Relaxed structures: TiCuAl4

Biaxial strain was applied to TiCuAl4 in the (001) plane. Positive strain is tensile. Indices refer to the conventional cell of the ordered crystal (Amm2). The atoms and the rest of the lattice relaxed, so that the only stress is the imposed one.

TiCuAl4 (Amm2), -0.5% biaxial strain in the (001) plane, relaxed in PBE (GPAW):
{"group": "Amm2", "cell": {"a": 3.847, "b": 3.923, "c": 12.029}, "sites": [["Al", "2a", 0, 0, 0.4964], ["Al", "2b", 0.5, 0, 0.3324], ["Al", "2b", 0.5, 0, 0.6742], ["Al", "2b", 0.5, 0, 0.996], ["Cu", "2a", 0, 0, 0.8373], ["Ti", "2a", 0, 0, 0.1638]]}

TiCuAl4 (Amm2), +0.5% biaxial strain in the (001) plane, relaxed in PBE (GPAW):
{"group": "Amm2", "cell": {"a": 3.885, "b": 3.962, "c": 11.928}, "sites": [["Al", "2a", 0, 0, 0.4958], ["Al", "2b", 0.5, 0, 0.3321], ["Al", "2b", 0.5, 0, 0.6743], ["Al", "2b", 0.5, 0, 0.9961], ["Cu", "2a", 0, 0, 0.8378], ["Ti", "2a", 0, 0, 0.1639]]}

TiCuAl4 (Amm2), +1% biaxial strain in the (001) plane, relaxed in PBE (GPAW):
{"group": "Amm2", "cell": {"a": 3.905, "b": 3.982, "c": 11.878}, "sites": [["Al", "2a", 0, 0, 0.4955], ["Al", "2b", 0.5, 0, 0.332], ["Al", "2b", 0.5, 0, 0.6743], ["Al", "2b", 0.5, 0, 0.9961], ["Cu", "2a", 0, 0, 0.8381], ["Ti", "2a", 0, 0, 0.164]]}

TiCuAl4 (Amm2), +1% biaxial strain in the (001) plane, other dimensions held, relaxed in PBE (GPAW):
{"group": "Amm2", "cell": {"a": 3.905, "b": 3.982, "c": 11.979}, "sites": [["Al", "2a", 0, 0, 0.4959], ["Al", "2b", 0.5, 0, 0.3321], ["Al", "2b", 0.5, 0, 0.6745], ["Al", "2b", 0.5, 0, 0.9961], ["Cu", "2a", 0, 0, 0.8376], ["Ti", "2a", 0, 0, 0.1639]]}
